Relaxed structures: NaNCO

Hydrostatic pressure was applied to NaNCO. The atoms and the lattice relaxed at each pressure.

NaNCO (R3m), relaxed in PW91 (VASP):
{"group": "R3m", "cell": {"a": 3.682, "c": 15.194}, "sites": [["C", "3a", 0, 0, 0.0006], ["N", "3a", 0, 0, 0.9221], ["Na", "3a", 0, 0, 0.5058], ["O", "3a", 0, 0, 0.0815]]}

NaNCO (R3m), at 2.5 GPa, relaxed in PBEsol (Quantum ESPRESSO):
{"group": "R3m", "cell": {"a": 3.475, "c": 15.057}, "sites": [["C", "3a", 0, 0, 0.0012], ["N", "3a", 0, 0, 0.9222], ["Na", "3a", 0, 0, 0.5042], ["O", "3a", 0, 0, 0.0824]]}

NaNCO (R3m), at 2.5 GPa, relaxed in PW91 (VASP):
{"group": "R3m", "cell": {"a": 3.529, "c": 15.125}, "sites": [["C", "3a", 0, 0, 0.0011], ["N", "3a", 0, 0, 0.9225], ["Na", "3a", 0, 0, 0.5042], ["O", "3a", 0, 0, 0.0823]]}

NaNCO (R3m), at 5 GPa, relaxed in PBEsol (Quantum ESPRESSO):
{"group": "R3m", "cell": {"a": 3.37, "c": 15.057}, "sites": [["C", "3a", 0, 0, 0.0015], ["N", "3a", 0, 0, 0.9226], ["Na", "3a", 0, 0, 0.5034], ["O", "3a", 0, 0, 0.0825]]}

NaNCO (R3m), at 5 GPa, relaxed in PW91 (VASP):
{"group": "R3m", "cell": {"a": 3.419, "c": 15.107}, "sites": [["C", "3a", 0, 0, 0.0013], ["N", "3a", 0, 0, 0.9228], ["Na", "3a", 0, 0, 0.5033], ["O", "3a", 0, 0, 0.0826]]}

NaNCO (R3m), at 5 GPa, relaxed in SCAN (VASP):
{"group": "R3m", "cell": {"a": 3.32, "c": 15.028}, "sites": [["C", "3a", 0, 0, 0.9986], ["N", "3a", 0, 0, 0.0768], ["Na", "3a", 0, 0, 0.4972], ["O", "3a", 0, 0, 0.9174]]}

NaNCO (R3m), at 7.5 GPa, relaxed in PBEsol (Quantum ESPRESSO):
{"group": "R3m", "cell": {"a": 3.288, "c": 15.07}, "sites": [["C", "3a", 0, 0, 0.9984], ["N", "3a", 0, 0, 0.077], ["Na", "3a", 0, 0, 0.4971], ["O", "3a", 0, 0, 0.9175]]}

NaNCO (R3m), at 7.5 GPa, relaxed in PW91 (VASP):
{"group": "R3m", "cell": {"a": 3.334, "c": 15.106}, "sites": [["C", "3a", 0, 0, 0.9986], ["N", "3a", 0, 0, 0.0769], ["Na", "3a", 0, 0, 0.4972], ["O", "3a", 0, 0, 0.9173]]}

NaNCO (R3m), at 7.5 GPa, relaxed in SCAN (VASP):
{"group": "R3m", "cell": {"a": 3.254, "c": 15.027}, "sites": [["C", "3a", 0, 0, 0.0016], ["N", "3a", 0, 0, 0.9235], ["Na", "3a", 0, 0, 0.5023], ["O", "3a", 0, 0, 0.0826]]}
